Relaxed structures: IrCo4Ni2

In IrCo4Ni2, every Ni atom was replaced by Al, Rh or Pt. Each began in the structure of IrCo4Ni2, and the atoms and the lattice relaxed within its symmetry.

IrCo4Ni2 (R3m), spin-polarized, relaxed in PBEsol (VASP):
{"group": "R3m", "cell": {"a": 2.532, "c": 42.238}, "sites": [["Co", "3a", 0, 0, 0.4298], ["Co", "3a", 0, 0, 0.5693], ["Co", "3a", 0, 0, 0.7175], ["Co", "3a", 0, 0, 0.857], ["Ir", "3a", 0, 0, 0.0003], ["Ni", "3a", 0, 0, 0.1434], ["Ni", "3a", 0, 0, 0.2827]]}

IrCo4Al2 (R3m), held on the lattice of IrCo4Ni2, spin-polarized, relaxed in PBEsol (VASP):
{"group": "R3m", "cell": {"a": 2.532, "c": 42.238}, "sites": [["Al", "3a", 0, 0, 0.1437], ["Al", "3a", 0, 0, 0.282], ["Co", "3a", 0, 0, 0.4295], ["Co", "3a", 0, 0, 0.5693], ["Co", "3a", 0, 0, 0.7179], ["Co", "3a", 0, 0, 0.8577], ["Ir", "3a", 0, 0, 0.9999]]}
